Relaxed structures: KP2SbSe6

One point defect at a time was put into KP2SbSe6: P vacancy (site 2 of 2); Se vacancy (site 3 of 6); Se-on-Sb antisite. The perfect cell has 40 atoms. Its lattice was held, and the atoms relaxed.

KP2SbSe6 (P21), relaxed in HSE06:
{"group": "P2_1", "cell": {"a": 6.975, "b": 8.268, "c": 10.28, "beta": 91.84}, "sites": [["K", "2a", 0.1862, 0.5026, 0.012], ["P", "2a", 0.1934, 0.8068, 0.3289], ["P", "2a", 0.2947, 0.0086, 0.2013], ["Sb", "2a", 0.3211, 0.2096, 0.4832], ["Se", "2a", 0.0763, 0.2179, 0.7504], ["Se", "2a", 0.0857, 0.1986, 0.2308], ["Se", "2a", 0.1653, 0.9228, 0.5247], ["Se", "2a", 0.33, 0.918, 0.0103], ["Se", "2a", 0.4115, 0.613, 0.3291], ["Se", "2a", 0.4415, 0.5822, 0.6879]]}

A neutral P vacancy (site 2 of 2) in KP2SbSe6 (P21), 40-atom cell, spin-polarized, relaxed in HSE06:
39
Lattice="-6.9746 8.2678 0.0212 -6.9746 -8.2678 0.0212 6.6764 0 10.2542" pbc="T T T"
K -5.651 0.131 0.046
Se -4.697 3.498 0.104
Se -4.974 -4.36 1.614
P -4.987 4.226 2.083
Se -6.185 -2.498 2.196
Se -6.465 5.775 2.387
Se -0.626 1.659 2.485
Se -7.558 1.77 2.546
P -5.74 -5.815 3.239
Se -3.181 4.824 3.217
Se -4.178 -7.379 3.29
Se -2.817 -3.635 3.392
Se -4.19 0.95 3.371
P -5.717 2.539 3.379
Sb -4.665 -2.445 4.669
Se -8.269 -0.712 4.882
Se -1.335 -0.659 4.909
Sb -4.896 5.866 5.014
Sb -2.356 -6.55 5.205
Se -6.02 -4.695 5.152
Sb -2.381 1.732 5.319
Se -6.007 3.486 5.391
P -1.575 -1.61 6.937
Se -3.124 5.046 6.903
P -1.571 6.63 6.883
Se -3.095 -3.176 6.978
Se 2.868 0.686 6.963
Se -4.098 0.731 7.089
Se -6.74 -2.437 7.726
Se 0.334 -2.283 7.71
Se -0.84 -6.654 7.899
Se -0.824 1.68 7.883
P 4.645 0.057 8.132
P -2.29 0.108 8.211
K -1.722 -4.053 10.143
Se 4.297 -0.703 10.093
Se -2.606 -0.577 10.2
K -1.524 4.194 10.173
K -6.06 -0.237 10.273

A neutral P vacancy (site 2 of 2) in KP2SbSe6 (P21), 40-atom cell, spin-polarized, relaxed in PBEsol:
39
Lattice="-6.8435 7.6666 0.0112 -6.8435 -7.6666 0.0112 6.5649 0 10.1593" pbc="T T T"
Se -4.652 3.313 0.01
Se -4.983 -3.973 1.605
P -4.886 3.959 2.038
Se -6.248 -2.165 2.293
Se -0.685 1.354 2.422
Se -7.468 1.482 2.432
Se -6.392 5.497 2.399
P -5.668 -5.509 3.219
Se -10.836 0.701 3.242
Se -3.075 4.598 3.173
Se -3.978 0.733 3.267
P -5.607 2.237 3.298
Se -2.815 -3.234 3.367
Sb -4.706 -2.056 4.714
Se -7.983 -0.687 4.798
Se -1.185 -0.666 4.857
Sb -4.881 5.648 4.97
Sb -2.213 -5.777 5.089
Se -5.996 -4.426 5.162
Sb -2.213 1.825 5.25
Se -5.96 3.167 5.316
Se -3.126 4.528 6.826
P -1.475 6.035 6.788
Se -3.092 -3.156 6.92
P -1.5 -1.632 6.881
Se 2.816 0.737 6.866
Se -4.035 0.753 6.966
Se 0.421 -2.302 7.684
Se 0.308 5.205 7.69
Se -0.732 -6.035 7.772
Se -0.755 1.693 7.759
P 4.601 0.08 8.031
P -2.236 0.106 8.113
Se 4.278 -0.61 10.038
K -1.71 -3.849 10.147
Se -2.516 -0.506 10.145
K -5.852 -0.195 10.067
K 1.062 0.084 10.098
K -1.607 3.842 10.171

A neutral P vacancy (site 2 of 2) in KP2SbSe6 (P21), 40-atom cell, spin-polarized, relaxed in r2SCAN:
39
Lattice="-6.9684 8.1836 -0.0053 -6.9684 -8.1836 -0.0053 6.7091 0 10.1459" pbc="T T T"
Se -4.683 3.47 -0.004
Se -5.001 -4.281 1.5
P -4.961 4.199 1.977
Se -6.207 -2.422 2.12
Se -6.447 5.745 2.299
Se -0.623 1.605 2.384
Se -7.532 1.713 2.422
P -5.743 -5.78 3.144
Se -3.146 4.805 3.111
Se -4.158 -7.325 3.184
Se -2.803 -3.576 3.288
Se -4.152 0.912 3.268
P -5.696 2.491 3.274
Sb -4.649 -2.401 4.599
Se -8.198 -0.728 4.784
Se -1.265 -0.651 4.841
Sb -4.882 5.824 4.944
Sb -2.319 -6.463 5.094
Se -6.034 -4.662 5.064
Sb -2.356 1.743 5.243
Se -6.005 3.428 5.295
Se -3.102 4.96 6.836
P -1.527 6.536 6.818
Se -3.062 -3.179 6.902
P -1.533 -1.616 6.868
Se 2.884 0.703 6.92
Se -4.083 0.729 7.024
Se -6.707 -2.462 7.664
Se 0.373 -2.291 7.665
Se -0.804 -6.557 7.822
Se -0.807 1.703 7.818
P -2.261 0.109 8.15
P 4.671 0.068 8.092
K -1.68 -4.02 10.053
Se 4.328 -0.688 10.056
Se -2.568 -0.59 10.135
K -5.975 -0.193 10.089
K 1.091 0.145 10.124
K -1.575 4.155 10.1

A neutral Se vacancy (site 3 of 6) in KP2SbSe6 (P21), 40-atom cell, relaxed in HSE06:
39
Lattice="-6.9746 8.2678 0.0212 -6.9746 -8.2678 0.0212 6.6764 0 10.2542" pbc="T T T"
Se -4.766 3.454 0.035
K -5.608 -0.088 0.113
K -12.535 0.085 0.078
Se -4.978 -4.628 0.447
P -5.027 4.223 1.992
Se -6.473 5.81 2.322
P -5.132 -4.23 2.547
Se -7.591 1.807 2.521
Se -0.629 1.739 2.722
Se -6.542 -2.62 3.115
Se -3.206 4.831 3.105
Se -4.21 -7.383 3.333
Se -4.194 0.993 3.279
P -5.749 2.575 3.342
Se -3.264 -3.556 3.528
P -5.803 -5.865 3.882
Se -8.188 -0.572 4.749
Se -1.452 -0.781 4.88
Sb -4.908 5.906 4.855
Sb -4.726 -1.857 5.106
Sb -2.254 1.743 5.107
Sb -2.453 -6.55 5.154
Se -6.002 3.536 5.342
Se -3 5.053 6.724
P -1.478 6.642 6.672
P -1.587 -1.6 6.973
Se 2.965 0.575 6.999
Se -3.2 -3.079 7.132
Se -4.042 0.795 7.117
Se -6.503 -2.455 7.277
Se 0.299 -2.354 7.68
Se -0.676 1.67 7.745
Se -0.726 -6.661 7.877
P 4.826 0.01 8.077
P -2.207 0.191 8.17
Se 4.532 -0.834 10.009
K -1.82 3.983 10.144
K -1.656 -4.139 10.167
Se -2.438 -0.461 10.19

A neutral Se vacancy (site 3 of 6) in KP2SbSe6 (P21), 40-atom cell, relaxed in PBEsol:
39
Lattice="-6.8435 7.6666 0.0112 -6.8435 -7.6666 0.0112 6.5649 0 10.1593" pbc="T T T"
K -8.246 -3.838 0.049
K -5.499 -0.263 0.168
Se -4.888 -4.298 0.302
P -4.922 3.928 1.972
Se -6.364 5.544 2.305
P -4.977 -3.944 2.426
Se -7.54 1.554 2.452
Se -0.595 1.461 2.585
Se -6.507 -2.447 3.064
Se -3.1 4.53 3.124
Se -4.059 0.741 3.209
Se -3.113 -3.119 3.323
Se -10.81 0.624 3.271
P -5.683 2.293 3.309
P -5.63 -5.576 3.777
Se -1.279 -0.772 4.8
Se -7.903 -0.497 4.791
Sb -4.882 5.733 4.824
Sb -2.165 1.786 5.016
Sb -2.306 -5.816 5.128
Sb -4.731 -1.62 5.078
Se -5.968 3.239 5.309
Se -3.055 4.592 6.715
P -1.442 6.103 6.722
P -1.515 -1.643 6.874
Se 2.825 0.675 6.925
Se -3.171 -3.087 7.039
Se -3.989 0.817 6.971
Se -6.363 -2.405 7.394
Se -0.62 1.685 7.587
Se 0.387 -2.338 7.654
Se -0.746 -5.934 7.767
P -2.137 0.173 8.043
P 4.678 0.113 8.053
Se 4.437 -0.623 10.048
Se -2.389 -0.387 10.096
K -5.726 0.015 10.057
K -1.791 3.703 10.07
Se 1.864 3.169 10.152

A neutral Se vacancy (site 3 of 6) in KP2SbSe6 (P21), 40-atom cell, relaxed in r2SCAN:
39
Lattice="-6.9684 8.1836 -0.0053 -6.9684 -8.1836 -0.0053 6.7091 0 10.1459" pbc="T T T"
K -12.532 0.079 -0.006
K -5.62 -0.124 0.107
Se -4.925 -4.607 0.302
P -4.988 4.182 1.899
Se -6.451 5.764 2.216
P -5.076 -4.17 2.393
Se -7.566 1.756 2.401
Se -0.598 1.723 2.624
Se -6.514 -2.571 2.961
Se -3.172 4.805 3.034
Se -4.181 -7.342 3.246
Se -4.161 0.943 3.19
P -5.734 2.524 3.248
Se -3.197 -3.451 3.34
P -5.762 -5.791 3.762
Se -8.159 -0.568 4.685
Se -1.379 -0.785 4.802
Sb -4.902 5.867 4.799
Sb -4.696 -1.839 5.006
Sb -2.219 1.742 5.022
Sb -2.439 -6.449 5.08
Se -6.009 3.475 5.257
P -1.474 6.576 6.648
Se -3.015 4.993 6.693
P -1.555 -1.632 6.894
Se -3.17 -3.119 7.021
Se 2.942 0.629 6.977
Se -4.033 0.782 7.037
Se -6.508 -2.451 7.245
Se 0.325 -2.375 7.64
Se -0.661 1.651 7.699
Se -0.728 -6.531 7.815
P 4.81 0.059 8.067
P -2.196 0.163 8.106
Se 4.522 -0.772 10.006
K -1.749 4.006 10.008
K -1.605 -4.07 10.106
Se -2.446 -0.512 10.116
Se 2.001 3.392 10.099

A neutral Se-on-Sb antisite in KP2SbSe6 (P21), 40-atom cell, spin-polarized, relaxed in HSE06:
40
Lattice="-6.9746 8.2678 0.0212 -6.9746 -8.2678 0.0212 6.6764 0 10.2542" pbc="T T T"
K -12.694 0.006 0.09
Se -4.657 3.472 0.119
Se -4.614 -4.852 0.214
K -5.735 0.022 0.169
P -5.068 -4.1 2.148
P -4.987 4.237 2.072
Se -6.46 -2.503 2.407
Se -6.45 5.807 2.366
Se -0.631 1.742 2.515
Se -7.594 1.836 2.581
Se -3.17 -3.523 3.243
Se -3.171 4.834 3.208
Se -4.208 -7.398 3.328
P -5.765 -5.823 3.444
Se -4.225 0.965 3.39
P -5.736 2.574 3.387
Se -1.154 -0.515 4.861
Se -4.408 -2.46 4.96
Se -8.24 -0.642 4.958
Sb -4.843 5.877 4.993
Sb -2.397 1.802 5.241
Sb -2.486 -6.61 5.31
Se -6.026 -4.976 5.44
Se -5.996 3.525 5.398
Se -3.014 -3.126 6.737
P -1.474 -1.466 6.85
Se -3.076 5.063 6.905
Se -4.089 0.715 7.022
P -1.542 6.669 6.951
Se 2.8 0.62 7.061
Se 0.258 -2.355 7.746
Se -6.711 -2.347 7.82
Se -0.935 -6.593 7.937
Se -0.827 1.699 7.946
P -2.306 0.138 8.188
P 4.616 0.059 8.212
Se -2.643 -0.699 10.109
K -1.556 4.208 10.133
Se 4.299 -0.673 10.179
K -1.569 -4.129 10.273

A neutral Se-on-Sb antisite in KP2SbSe6 (P21), 40-atom cell, spin-polarized, relaxed in PBEsol:
40
Lattice="-6.8435 7.6666 0.0112 -6.8435 -7.6666 0.0112 6.5649 0 10.1593" pbc="T T T"
K -5.542 -0.009 0.044
Se -4.621 3.272 0.033
Se -4.586 -4.454 0.111
K -8.16 -3.856 0.104
P -4.902 3.958 2.038
P -5 -3.759 2.092
Se -6.388 -2.155 2.404
Se -0.676 1.457 2.443
Se -6.393 5.524 2.384
Se -7.509 1.527 2.477
Se -3.069 -3.175 3.179
Se -3.088 4.616 3.181
Se -10.883 0.672 3.268
Se -4.012 0.764 3.303
P -5.627 2.257 3.324
P -5.68 -5.485 3.389
Se -1.079 -0.565 4.84
Se -4.282 -2.055 4.907
Se -7.933 -0.683 4.892
Sb -4.875 5.669 4.934
Sb -2.258 -5.98 5.171
Sb -2.192 1.892 5.253
Se -5.977 3.209 5.331
Se -6.025 -4.591 5.37
Se -3.093 -3.078 6.72
P -1.427 -1.517 6.842
Se -3.131 4.556 6.849
Se -4.058 0.737 6.949
Se 2.752 0.708 6.944
P -1.474 6.053 6.898
Se -0.839 -5.955 7.785
Se 0.325 -2.376 7.769
Se -0.781 1.694 7.801
Se 0.301 5.256 7.814
P -2.283 0.121 8.128
P 4.558 0.096 8.117
Se -2.543 -0.592 10.122
Se 4.292 -0.536 10.142
K -5.836 -0.02 10.129
K -1.603 3.863 10.141

A neutral Se-on-Sb antisite in KP2SbSe6 (P21), 40-atom cell, spin-polarized, relaxed in r2SCAN:
40
Lattice="-6.9684 8.1836 -0.0053 -6.9684 -8.1836 -0.0053 6.7091 0 10.1459" pbc="T T T"
K -8.272 -4.073 0.014
K -12.653 0.033 0.005
Se -4.642 3.427 0.009
Se -4.608 -4.796 0.117
K -5.692 0.035 0.1
P -4.965 4.198 1.964
P -5.061 -4.038 2.053
Se -6.453 -2.439 2.316
Se -6.426 5.776 2.267
Se -0.623 1.687 2.42
Se -7.583 1.791 2.454
Se -3.145 -3.45 3.148
Se -3.137 4.801 3.104
Se -4.187 -7.343 3.234
Se -4.212 0.912 3.297
P -5.725 2.522 3.285
P -5.766 -5.777 3.359
Se -1.112 -0.548 4.809
Se -4.374 -2.404 4.907
Se -8.171 -0.646 4.851
Sb -4.819 5.833 4.913
Sb -2.441 -6.523 5.203
Sb -2.366 1.786 5.154
Se -6.07 -4.937 5.348
Se -6.005 3.475 5.302
Se -3.01 -3.135 6.693
P -1.441 -1.483 6.811
Se -3.048 4.983 6.834
P -1.497 6.582 6.878
Se 2.823 0.649 7.021
Se -4.085 0.715 6.969
Se -6.661 -2.356 7.727
Se 0.286 -2.37 7.725
Se -0.888 -6.49 7.857
Se -0.81 1.707 7.869
P -2.293 0.143 8.138
P 4.65 0.077 8.169
K -1.547 4.178 10.032
Se -2.612 -0.679 10.071
Se 4.343 -0.656 10.14
